Trigonal LaLiSTe from first principles

LaLiSTe was modelled from YCuSTe (R-3m) by replacing Cu by Li, then replacing Y by La.

The geometry is from r2SCAN (our DFT code, 500 eV cutoff) under symmetry constraints. Single-point runs followed with the hybrid HSE06 (our DFT code). Values from PBEsol (our DFT code) follow a separate relaxation.

Computing times, on virtual CPUs of a shared AMD EPYC server
Method | k-points | One run
r2SCAN (our DFT code) | 7×7×7 | 61 s on 1 CPU
PBEsol (our DFT code) | 7×7×7 | 37 s on 1 CPU
mBJ (VASP) | 7×7×7 | not given
TASK (VASP) | 7×7×7 | not given
PBE0-1/3 (VASP) | 4×4×4 | not given
HSE06 (our DFT code) | 4×4×4 | 70 s on 2 CPUs
One run is the wall time to compute the 8-atom cell from scratch, at fixed geometry with those k-points, plus any analysis of its bands, orbitals and charges, which differs between methods.

Spin-orbit coupling is left out of the properties listed below, though the crystal holds Te. The formation energy's elemental references include the S8 molecule.

Property | Method and value
Band gap (eV) | r2SCAN gives 2.40, HSE06 gives 2.90, PBEsol gives 2.06
Formation energy (eV/atom) | r2SCAN gives −1.926, PBEsol gives −1.671
Volume per atom (Å³) | r2SCAN gives 27.92, PBEsol gives 26.72
Mean static permittivity | r2SCAN gives 12.9, PBEsol gives 13.3
Bulk modulus (GPa) | PBEsol gives 45
Harmonic-mean electron mass (m_e) | r2SCAN gives 1.317

In r2SCAN the gap is indirect; the valence edge is mainly Te p and S p; the conduction edge is mainly La d and La f. PBE0-1/3 typically makes a semiconductor's gap 1.1 eV too wide. The hybrid PBE0-1/3 in the program VASP disagrees on the band gap, giving 4.11 eV.

At 0 K, r2SCAN finds no imaginary vibration at the zone centre.

The crystal is trigonal (R-3m). Its primitive cell in POSCAR format:
LaLiSTe
1.0
-4.7152 0 0
2.3576 -4.0834 0
2.3576 1.3611 11.6021
S Li La Te
2 2 2 2
Direct
0.3949 0.1974 0.5923
0.6051 0.8026 0.4077
0.6102 0.3051 0.9153
0.3898 0.6949 0.0847
0.2274 0.1137 0.3411
0.7726 0.8863 0.6589
0.7725 0.3862 0.1587
0.2275 0.6138 0.8413